Relaxed structures: CoSe

A second layer was laid on a sheet of CoSe, in different stackings. The atoms and the in-plane lattice relaxed, and the threefold axis kept the layers from sliding.

A sheet of CoSe, relaxed in r2SCAN+rVV10 (our DFT code):
4
Lattice="1.8442 3.1943 0 -3.6884 0 0 0 0 16.1469" pbc="T T F"
Se 0 2.13 6.55
Co 0 0 7.316
Co 0 2.13 8.831
Se 0 0 9.597

A sheet of CoSe, relaxed in rVV10 (our DFT code):
4
Lattice="1.8809 3.2579 0 -3.7618 0 0 0 0 16.1469" pbc="T T F"
Se 0 2.172 6.515
Co 0 0 7.304
Co 0 2.172 8.843
Se 0 0 9.632

A sheet of CoSe, relaxed in LDA (CP2K):
4
Lattice="1.8291 3.1681 0 -3.6582 0 0 0 0 16.1469" pbc="T T F"
Se 0 2.112 6.553
Co 0 0 7.327
Co 0 2.112 8.819
Se 0 0 9.594

A sheet of CoSe, two layers, parallel, Se over Se, relaxed in r2SCAN+rVV10 (our DFT code):
8
Lattice="1.8418 3.1902 0 -3.6837 0 0 0 0 22.7882" pbc="T T F"
Se 0 0 6.68
Co -1.842 1.063 7.45
Co 0 0 8.967
Se -1.842 1.063 9.734
Se -1.842 1.063 13.055
Co 0 2.127 13.822
Co -1.842 1.063 15.338
Se 0 2.127 16.108

A sheet of CoSe, two layers, parallel, Se over Se, relaxed in rVV10 (our DFT code):
8
Lattice="1.878 3.2528 0 -3.756 0 0 0 0 22.7882" pbc="T T F"
Se 0 0 6.626
Co -1.878 1.084 7.419
Co 0 0 8.958
Se -1.878 1.084 9.753
Se -1.878 1.084 13.035
Co 0 2.169 13.83
Co -1.878 1.084 15.369
Se 0 2.169 16.162

A sheet of CoSe, two layers, parallel, Se over Se, relaxed in LDA (CP2K):
8
Lattice="1.8232 3.1579 0 -3.6465 0 0 0 0 22.7882" pbc="T T F"
Se 0 0 6.781
Co -1.823 1.053 7.568
Co 0 0 9.052
Se -1.823 1.053 9.847
Se -1.823 1.053 12.941
Co 0 2.105 13.736
Co -1.823 1.053 15.22
Se 0 2.105 16.007

A sheet of CoSe, two layers, parallel, Se over a hollow, relaxed in r2SCAN+rVV10 (our DFT code):
8
Lattice="1.8421 3.1905 0 -3.6841 0 0 0 0 22.0882" pbc="T T F"
Se 0 0 6.427
Co -1.842 1.064 7.193
Co 0 0 8.705
Se -1.842 1.064 9.483
Se 0 2.127 12.606
Co 0 0 13.383
Co 0 2.127 14.895
Se 0 0 15.662

A sheet of CoSe, two layers, parallel, Se over a hollow, relaxed in rVV10 (our DFT code):
8
Lattice="1.8783 3.2533 0 -3.7566 0 0 0 0 22.0882" pbc="T T F"
Se 0 0 6.364
Co -1.878 1.084 7.155
Co 0 0 8.688
Se -1.878 1.084 9.493
Se 0 2.169 12.595
Co 0 0 13.401
Co 0 2.169 14.933
Se 0 0 15.724

A sheet of CoSe, two layers, parallel, Se over a hollow, relaxed in LDA (CP2K):
8
Lattice="1.824 3.1592 0 -3.6479 0 0 0 0 22.0882" pbc="T T F"
Se 0 0 6.471
Co -1.824 1.053 7.255
Co 0 0 8.733
Se -1.824 1.053 9.536
Se 0 2.106 12.552
Co 0 0 13.355
Co 0 2.106 14.834
Se 0 0 15.617

A sheet of CoSe, two layers, turned 180°, Se over Co, relaxed in r2SCAN+rVV10 (our DFT code):
8
Lattice="1.844 3.1938 0 -3.6879 0 0 0 0 22.0882" pbc="T T F"
Se 0 0 6.448
Co -1.844 1.065 7.213
Co 0 0 8.729
Se -1.844 1.065 9.496
Se 0 0 12.593
Co 0 2.129 13.358
Co 0 0 14.872
Se 0 2.129 15.643

A sheet of CoSe, two layers, turned 180°, Se over Co, relaxed in rVV10 (our DFT code):
8
Lattice="1.8807 3.2574 0 -3.7613 0 0 0 0 22.0882" pbc="T T F"
Se 0 0 6.392
Co -1.881 1.086 7.18
Co 0 0 8.72
Se -1.881 1.086 9.511
Se 0 0 12.577
Co 0 2.172 13.37
Co 0 0 14.905
Se 0 2.172 15.699

A sheet of CoSe, two layers, turned 180°, Se over Co, relaxed in LDA (CP2K):
8
Lattice="1.8284 3.1669 0 -3.6568 0 0 0 0 22.0882" pbc="T T F"
Se 0 0 6.525
Co -1.828 1.056 7.3
Co 0 0 8.791
Se -1.828 1.056 9.571
Se 0 0 12.516
Co 0 2.111 13.3
Co 0 0 14.785
Se 0 2.111 15.566

A sheet of CoSe, two layers, turned 180°, Se over Se, relaxed in r2SCAN+rVV10 (our DFT code):
8
Lattice="1.8397 3.1864 0 -3.6794 0 0 0 0 22.7882" pbc="T T F"
Se 0 0 6.666
Co -1.84 1.062 7.438
Co 0 0 8.949
Se -1.84 1.062 9.729
Se -1.84 1.062 13.06
Co 0 0 13.839
Co -1.84 1.062 15.35
Se 0 0 16.122

A sheet of CoSe, two layers, turned 180°, Se over Se, relaxed in rVV10 (our DFT code):
8
Lattice="1.875 3.2476 0 -3.75 0 0 0 0 22.7882" pbc="T T F"
Se 0 0 6.609
Co -1.875 1.083 7.407
Co 0 0 8.939
Se -1.875 1.083 9.751
Se -1.875 1.083 13.037
Co 0 0 13.849
Co -1.875 1.083 15.381
Se 0 0 16.179

A sheet of CoSe, two layers, turned 180°, Se over Se, relaxed in LDA (CP2K):
8
Lattice="1.818 3.1488 0 -3.6359 0 0 0 0 22.7882" pbc="T T F"
Se 0 0 6.775
Co -1.818 1.05 7.575
Co 0 0 9.048
Se -1.818 1.05 9.863
Se -1.818 1.05 12.925
Co 0 0 13.741
Co -1.818 1.05 15.213
Se 0 0 16.013
